Relaxed structures: Sn2Ge5Si

One point defect at a time was put into Sn2Ge5Si: Si vacancy; Si-on-Sn antisite (next to 1 Ge, 2 Si and 1 Sn). The perfect cell has 32 atoms. Its lattice was held, and the atoms relaxed.

Sn2Ge5Si (Cm), relaxed in r2SCAN:
{"group": "Cm", "cell": {"a": 13.746, "b": 4.159, "c": 7.211, "beta": 99.74}, "sites": [["Ge", "2a", 0.0037, 0, 0.9956], ["Ge", "2a", 0.2546, 0, 0.7702], ["Ge", "2a", 0.437, 0, 0.8185], ["Ge", "2a", 0.4445, 0.5, 0.309], ["Ge", "2a", 0.4919, 0, 0.5017], ["Si", "2a", 0.1825, 0, 0.0465], ["Sn", "2a", 0.186, 0.5, 0.5758], ["Sn", "2a", 0.25, 0.5, 0.2326]]}

Sn2Ge5Si (started in Cm), relaxed in PBEsol (doubtful: it relaxed to a cell whose proportions differ from the given one's by over 8%):
32
Lattice="-6.8609 -6.2269 -0.0142 -5.628 2.0756 -7.1077 8.0937 -2.0756 -7.0792" pbc="T T T"
Ge -3.758 -4.151 -12.913
Ge -1.314 -4.152 -12.565
Sn -0.605 -2.076 -11.182
Ge -4.892 -4.151 -10.666
Ge 1.969 -2.076 -10.651
Ge -4.49 -6.227 -9.297
Ge 2.371 -4.151 -9.283
Ge -4.49 -2.076 -9.297
Sn -1.913 -6.227 -8.751
Sn -8.774 -4.151 -8.766
Sn -1.913 -2.075 -8.751
Si -1.211 -4.151 -7.43
Si -8.071 -2.075 -7.444
Si 5.65 -2.075 -7.416
Si -1.211 0 -7.43
Ge 1.178 -4.151 -7.061
Ge -5.683 -2.076 -7.075
Ge 1.178 0 -7.061
Ge 8.039 -2.076 -7.046
Ge -4.991 -4.151 -5.82
Ge 1.87 -2.076 -5.806
Ge -4.991 0 -5.82
Ge -2.547 -4.152 -5.472
Ge 4.314 -2.076 -5.458
Ge -2.547 0 -5.472
Sn -1.838 -6.227 -4.089
Sn -8.699 -4.151 -4.103
Sn -1.838 -2.076 -4.089
Ge -6.125 -4.151 -3.572
Ge 0.736 -2.076 -3.558
Ge -5.723 -6.227 -2.204
Sn -3.146 -2.075 -1.658

A neutral Si vacancy in Sn2Ge5Si (Cm), 32-atom cell, relaxed in r2SCAN:
31
Lattice="-6.873 -6.2379 -0.0143 -5.6381 2.0793 -7.1193 8.108 -2.0793 -7.0906" pbc="T T T"
Ge -1.263 -4.158 -13.163
Ge -3.773 -4.163 -12.967
Sn -0.582 -2.225 -11.342
Ge -4.879 -4.137 -10.686
Ge 2.004 -2.108 -10.703
Ge -4.514 -6.244 -9.332
Ge 2.423 -4.181 -9.288
Ge -4.477 -2.077 -9.294
Sn -1.915 -6.238 -8.833
Sn -1.883 -2.081 -8.832
Sn -8.742 -3.866 -8.447
Si -1.231 -4.154 -7.421
Si 5.637 -2.102 -7.4
Si -1.197 0.019 -7.421
Ge -5.915 -2.095 -7.206
Ge -5.667 -6.228 -7.069
Ge 1.164 -4.166 -7.09
Ge 8.033 -2.089 -7.06
Ge -5.013 -4.093 -5.861
Ge -5.011 -0.065 -5.887
Ge 1.872 -2.086 -5.805
Ge -2.554 -4.136 -5.435
Ge 4.33 -2.053 -5.39
Ge -2.553 -0.045 -5.444
Sn -8.722 -4.047 -4.26
Sn -1.875 -6.18 -3.935
Sn -1.862 -2.104 -3.912
Ge -6.149 -4.15 -3.603
Ge 0.773 -2.076 -3.533
Ge -5.687 -6.203 -2.182
Sn -3.137 -2.357 -1.332

A neutral Si vacancy in Sn2Ge5Si (Cm), 32-atom cell, relaxed in PBEsol (doubtful: it relaxed to a cell whose proportions differ from the given one's by over 8%):
31
Lattice="-6.8609 -6.2269 -0.0142 -5.628 2.0756 -7.1077 8.0937 -2.0756 -7.0792" pbc="T T T"
Ge -1.224 -4.153 -13.143
Ge -3.742 -4.156 -12.94
Sn -0.585 -2.234 -11.308
Ge -4.873 -4.124 -10.673
Ge 2.003 -2.106 -10.677
Ge -4.519 -6.228 -9.316
Ge 2.452 -4.178 -9.271
Ge -4.501 -2.072 -9.268
Sn -1.919 -6.23 -8.814
Sn -1.898 -2.076 -8.809
Sn -8.691 -3.813 -8.419
Si -1.223 -4.149 -7.408
Si 5.635 -2.11 -7.406
Si -1.202 0.032 -7.423
Ge -5.987 -2.084 -7.201
Ge -5.665 -6.217 -7.055
Ge 1.177 -4.164 -7.084
Ge 8.03 -2.079 -7.053
Ge -5.031 -4.074 -5.86
Ge -5.026 -0.067 -5.884
Ge 1.872 -2.087 -5.801
Ge -2.567 -4.119 -5.431
Ge 4.331 -2.062 -5.391
Ge -2.563 -0.043 -5.447
Sn -8.711 -4.036 -4.246
Sn -1.882 -6.173 -3.935
Sn -1.858 -2.088 -3.904
Ge -6.134 -4.148 -3.59
Ge 0.78 -2.069 -3.53
Ge -5.648 -6.194 -2.177
Sn -3.085 -2.405 -1.309

A neutral Si-on-Sn antisite (next to 1 Ge, 2 Si and 1 Sn) in Sn2Ge5Si (Cm), 32-atom cell, relaxed in r2SCAN:
32
Lattice="-6.873 -6.2379 -0.0143 -5.6381 2.0793 -7.1193 8.108 -2.0793 -7.0906" pbc="T T T"
Ge -3.749 -4.147 -12.93
Ge -1.3 -4.16 -12.527
Sn -0.578 -2.029 -11.209
Ge -4.872 -4.179 -10.67
Ge 2.011 -2.059 -10.653
Ge -4.325 -6.237 -9.273
Ge 2.385 -4.162 -9.299
Ge -4.493 -2.078 -9.318
Si -1.914 -6.238 -8.753
Sn -8.785 -4.158 -8.771
Sn -1.911 -2.101 -8.769
Si -1.274 -4.294 -7.539
Si 5.61 -1.943 -7.527
Si -8.089 -2.072 -7.423
Si -1.199 -0.007 -7.427
Ge 1.148 -8.283 -7.093
Ge 1.138 -4.185 -7.1
Ge -5.689 -2.084 -7.085
Ge 1.211 -0.003 -7.083
Ge -5.013 -4.17 -5.81
Ge 1.848 -2.094 -5.822
Ge -5.007 0.015 -5.842
Ge -2.546 -4.203 -5.513
Ge 4.313 -2.062 -5.523
Ge -2.55 0.028 -5.454
Sn -1.831 -6.264 -4.088
Sn -1.862 -2.105 -4.128
Sn -8.797 -4.157 -3.967
Ge -6.178 -4.16 -3.56
Ge 0.715 -2.079 -3.567
Ge -5.728 -6.237 -2.207
Sn -3.142 -2.057 -1.66

A neutral Si-on-Sn antisite (next to 1 Ge, 2 Si and 1 Sn) in Sn2Ge5Si (Cm), 32-atom cell, relaxed in PBEsol (doubtful: it relaxed to a cell whose proportions differ from the given one's by over 8%):
32
Lattice="-6.8609 -6.2269 -0.0142 -5.628 2.0756 -7.1077 8.0937 -2.0756 -7.0792" pbc="T T T"
Ge -3.744 -4.139 -12.911
Ge -1.298 -4.152 -12.505
Sn -0.57 -2.023 -11.189
Ge -4.858 -4.174 -10.652
Ge 2.016 -2.054 -10.634
Ge -4.318 -6.226 -9.257
Ge 2.377 -4.155 -9.282
Ge -4.491 -2.075 -9.304
Sn -8.772 -4.15 -8.756
Sn -1.91 -2.097 -8.755
Si -1.912 -6.227 -8.739
Si -1.27 -4.287 -7.53
Si 5.604 -1.938 -7.518
Si -8.072 -2.069 -7.41
Si -1.194 -0.007 -7.417
Ge 1.147 -8.268 -7.078
Ge 1.135 -4.177 -7.087
Ge -5.676 -2.081 -7.073
Ge 1.211 -0.004 -7.072
Ge -5.007 -4.163 -5.802
Ge 1.839 -2.092 -5.814
Ge -5.001 0.016 -5.835
Ge -2.543 -4.198 -5.506
Ge 4.302 -2.06 -5.518
Ge -2.548 0.031 -5.447
Sn -1.824 -6.256 -4.08
Sn -1.857 -2.101 -4.121
Sn -8.78 -4.15 -3.956
Ge -6.163 -4.152 -3.554
Ge 0.717 -2.075 -3.56
Ge -5.723 -6.225 -2.203
Sn -3.136 -2.053 -1.655
